Hf3ScP2 (P-4m2)

This crystal was built from Sc2As (P4/nmm) by replacing 75% of the Sc by Hf in an ordered pattern, then replacing As by P.

How was it computed?
r2SCAN: meta-GGA DFT (VASP), gave the structure
HSE06: hybrid DFT (VASP), at the r2SCAN geometry
PBEsol: plane-wave DFT (VASP), relaxed for itself
RPA@r2SCAN: random-phase approximation (VASP), at the r2SCAN geometry

Computing times, on virtual CPUs of a shared Intel Xeon server
Method | k-points | One run
r2SCAN (VASP) | 9×9×5 | not given
r2SCAN (GPAW) | 9×9×5 | 6.5 min on 2 CPUs
PBEsol (VASP) | 9×9×5 | not given
rSCAN (VASP) | 9×9×5 | not given
HSE06 (VASP) | 8×8×4 | not given
RPA@r2SCAN (VASP) | n/a | not given
One run is the wall time to compute the 6-atom cell from scratch, at fixed geometry with those k-points, plus any analysis of its bands, orbitals and charges, which differs between methods. HSE06 (VASP) takes its exact exchange from every second k-point along each axis. The RPA's time for a cell covers about twenty starts of its program, on the primitive cell and several k-meshes, which count as one run.

The formation energy's elemental references include orthorhombic P. The RPA's numerical error is about 5 meV per atom in a crystal with a clear gap and 15 in one without, or at times three times that, so it doesn't resolve smaller differences. HSE06 tends to make a metal's bands too wide and its moments too large, so a GGA is often nearer to measurement. The density of states is a broadened average over interpolated bands, and can be 20% or more from the value at the Fermi level itself.

What does the calculation predict?
Property | r2SCAN | HSE06 | PBEsol | RPA@r2SCAN
Formation energy (eV/atom) | −0.934 | n/a | −0.954 | −0.843
Volume per atom (Å³) | 17.54 | n/a | 17.14 | n/a
Density of states at E_F (states/eV per atom) | 0.65 | 0.50 | 0.65 | n/a

It has no band gap in r2SCAN, and the states at the Fermi level are mainly Hf d and Sc d. It has none in HSE06 either. GAM in the program VASP disagrees on the formation energy, giving −0.576 eV/atom.

What is known of its stability?
At 0 K, the machine-learned potential PET-OMat-S finds no imaginary vibration in a supercell of 24 atoms.

Where are the atoms?
data_Hf3ScP2
_symmetry_space_group_name_H-M 'P-4m2'
_symmetry_Int_Tables_number 115
_cell_length_a 3.774
_cell_length_b 3.774
_cell_length_c 7.392
_cell_angle_alpha 90
_cell_angle_beta 90
_cell_angle_gamma 90
loop_
_atom_site_label
_atom_site_fract_x
_atom_site_fract_y
_atom_site_fract_z
Hf1 0 0 0
Sc1 0.5 0.5 0
Hf2 0 0.5 0.3664
P1 0.5 0 0.2679